Trigonal Hf8Al2C3N3 from first principles

This crystal was derived from Ti8Al2C3N3 (P3m1; itself made from Ti4AlN3 by substitution) by replacing Ti by Hf.

Method
We optimised the atoms and lattice with plane-wave PBE in VASP, keeping the symmetry. For comparison we relaxed it with the machine-learned potential PET-OMat-S.

Computing times, on virtual CPUs of a shared server
Method | k-points | One run
PBE (VASP) | 12×12×1 | 4.6 min on 6 CPUs
SCAN (VASP) | 12×12×1 | 48 min on 2 CPUs
PET-OMat-S | n/a | under 1 s on 1 CPU
One run is the wall time to compute the 16-atom cell from scratch, at fixed geometry with those k-points, plus any analysis of its bands, orbitals and charges, which differs between methods.

The density of states is a broadened average over interpolated bands, and can be 20% or more from the value at the Fermi level itself. The formation energy's elemental references include diamond-cubic C.

Structure
The crystal is trigonal (P3m1). Its primitive cell in POSCAR format:
Hf8Al2C3N3
1.0
3.2457 0 0
-1.6229 2.8109 0
0 0 24.8802
C N Al Hf
3 3 2 8
Direct
0.6667 0.3333 0.6066
0 0 0.3921
0.6667 0.3333 0.8947
0 0 0.1053
0.3333 0.6667 0.4993
0.3333 0.6667 0.0032
0 0 0.7506
0.6667 0.3333 0.2486
0.6667 0.3333 0.445
0 0 0.5534
0.3333 0.6667 0.6567
0.3333 0.6667 0.1569
0.3333 0.6667 0.8444
0 0 0.9466
0.3333 0.6667 0.3418
0.6667 0.3333 0.0549

Properties
Method | Formation energy (eV/atom) | Volume per atom (Å³) | Bulk modulus (GPa) | Density of states within 0.4 eV of E_F (states/eV per atom)
PBE | −1.181 | 14.19 | n/a | 0.32
PET-OMat-S | −1.194 | 14.23 | 178 | n/a

It has no band gap in PBE, and the states at the Fermi level are mainly Hf d.

Stability
At 0 K, PET-OMat-S finds no imaginary vibration in a supercell of 64 atoms.